Relaxed structures: HfZrTiSe6

Biaxial strain was applied to a sheet of HfZrTiSe6 in its plane. Positive strain is tensile. Only the atoms relaxed in the strained cells.

A sheet of HfZrTiSe6, -0.75% biaxial strain in its plane, relaxed in PBEsol (GPAW):
9
Lattice="-3.1382 5.4355 0 -3.1382 -5.4355 0 0 0 16.1571" pbc="T T F"
Se -4.159 0.066 6.499
Se -1.116 1.8 6.499
Se -4.139 3.569 6.499
Zr -3.138 -1.812 8.079
Hf 0 0 8.079
Ti -3.138 1.812 8.079
Se -2.117 0.066 9.659
Se -5.16 1.8 9.659
Se -2.137 3.569 9.659

A sheet of HfZrTiSe6, +0.75% biaxial strain in its plane, relaxed in PBEsol (GPAW):
9
Lattice="-3.1856 5.5176 0 -3.1856 -5.5176 0 0 0 16.1571" pbc="T T F"
Se -4.222 0.069 6.528
Se -1.134 1.827 6.528
Se -4.201 3.622 6.528
Zr -3.186 -1.839 8.079
Hf 0 0 8.079
Ti -3.186 1.839 8.079
Se -2.15 0.069 9.629
Se -5.237 1.827 9.629
Se -2.17 3.622 9.629

A sheet of HfZrTiSe6, +1.5% biaxial strain in its plane, relaxed in PBEsol (GPAW):
9
Lattice="-3.2093 5.5587 0 -3.2093 -5.5587 0 0 0 16.1571" pbc="T T F"
Se -4.253 0.069 6.54
Se -1.142 1.841 6.54
Se -4.232 3.649 6.54
Zr -3.209 -1.853 8.079
Hf 0 0 8.079
Ti -3.209 1.853 8.079
Se -2.165 0.069 9.617
Se -5.276 1.841 9.617
Se -2.186 3.649 9.617
